Orthorhombic La2WO6 from first principles

This crystal was modelled from Bi2WO6 (Aea2) by replacing Bi by La.

How was it computed?
PBEsol: plane-wave DFT (VASP), gave the structure
PBE0@PBE: hybrid DFT (GPAW), at the PBEsol geometry
PET-OMAD-S: machine-learned potential, relaxed for itself

Computing times, on virtual CPUs of a shared Intel Xeon server
Method | k-points | One run
PBEsol (VASP) | 4×4×4 | not given
r2SCAN (GPAW) | 4×4×4 | 45 min on 8 CPUs
PBE0@PBE (GPAW) | 2×3×3 | 8 min on 8 CPUs
PET-OMAD-S | n/a | under 1 s on 1 CPU
One run is the wall time to compute the 18-atom cell from scratch, at fixed geometry with those k-points, plus any analysis of its bands, orbitals and charges, which differs between methods.

An atom moved by 0.9 Å as the cell relaxed, so its bonds may not be those that it was built with. Spin-orbit coupling is left out of the properties listed below, though the crystal holds W.

Where are the atoms?
The crystal is orthorhombic (Ccce). Its primitive cell in extended XYZ format, in Å:
18
Lattice="5.7275 0 0 0 8.0388 2.86 0 -8.0388 2.86" pbc="T T T"
O 3.849 1.146 3.588
O 1.878 -1.146 3.588
O 4.742 1.146 0.728
O 0.986 -1.146 0.728
O 4.742 -1.146 4.472
O 0.985 1.146 4.472
O 1.405 -4.019 4.029
O 4.322 4.019 4.029
O 1.459 4.019 4.029
O 4.269 -4.019 4.029
O 1.878 1.146 1.612
O 3.849 -1.146 1.612
W 2.864 0 2.6
W 0 0 5.46
La 5.728 2.783 2.599
La 0 -2.783 2.599
La 2.864 -5.255 2.599
La 2.864 5.255 2.599

What does the calculation predict?
Property | Method and value
Band gap (eV) | PBEsol gives 3.01, PBE0@PBE gives 5.47
Formation energy (eV/atom) | PBEsol gives −3.083
Volume per atom (Å³) | PBEsol gives 14.63, PET-OMAD-S gives 15.55
Bulk modulus (GPa) | PET-OMAD-S gives 35

In PBEsol the gap is indirect; the valence edge is mainly O p; the conduction edge is mainly W d.

What is known of its stability?
At 0 K, PET-OMAD-S finds no imaginary vibration in a supercell of 36 atoms.